Relaxed structures: RuFe2Pt

A uniaxial stress strained RuFe2Pt along [110]. Positive strain is tensile. Indices refer to the conventional cell of the ordered crystal (P4/mmm). On the tetragonal axes of the simpler crystal in which Ru and Pt aren't told apart, [110] is of the type <100>. The atoms and the rest of the lattice relaxed, so that the only stress is the imposed one.

RuFe2Pt (P4/mmm), spin-polarized, relaxed in PBEsol (VASP):
{"group": "P4/mmm", "cell": {"a": 3.823, "c": 3.489}, "sites": [["Fe", "2f", 0, 0.5, 0], ["Pt", "1d", 0.5, 0.5, 0.5], ["Ru", "1b", 0, 0, 0.5]]}

RuFe2Pt (P4/mmm), -1.6% uniaxial strain along [110], spin-polarized, relaxed in PBEsol (VASP):
{"group": "Cmmm", "cell": {"a": 5.32, "b": 5.389, "c": 3.527}, "sites": [["Fe", "4e", 0.25, 0.25, 0], ["Pt", "2c", 0, 0.5, 0.5], ["Ru", "2d", 0, 0, 0.5]]}

RuFe2Pt (P4/mmm), -0.8% uniaxial strain along [110], spin-polarized, relaxed in PBEsol (VASP):
{"group": "Cmmm", "cell": {"a": 5.363, "b": 5.397, "c": 3.509}, "sites": [["Fe", "4e", 0.25, 0.25, 0], ["Pt", "2c", 0, 0.5, 0.5], ["Ru", "2d", 0, 0, 0.5]]}

RuFe2Pt (P4/mmm), +0.8% uniaxial strain along [110], spin-polarized, relaxed in PBEsol (VASP):
{"group": "Cmmm", "cell": {"a": 5.416, "b": 5.449, "c": 3.469}, "sites": [["Fe", "4e", 0.25, 0.25, 0], ["Pt", "2c", 0, 0.5, 0.5], ["Ru", "2d", 0, 0, 0.5]]}

RuFe2Pt (P4/mmm), +1.6% uniaxial strain along [110], spin-polarized, relaxed in PBEsol (VASP):
{"group": "Cmmm", "cell": {"a": 5.427, "b": 5.493, "c": 3.447}, "sites": [["Fe", "4e", 0.25, 0.25, 0], ["Pt", "2c", 0, 0.5, 0.5], ["Ru", "2d", 0, 0, 0.5]]}

RuFe2Pt (P4/mmm), +1.6% uniaxial strain along [110], other dimensions held, spin-polarized, relaxed in PBEsol (VASP):
{"group": "Cmmm", "cell": {"a": 5.406, "b": 5.493, "c": 3.489}, "sites": [["Fe", "4e", 0.25, 0.25, 0], ["Pt", "2c", 0, 0.5, 0.5], ["Ru", "2d", 0, 0, 0.5]]}
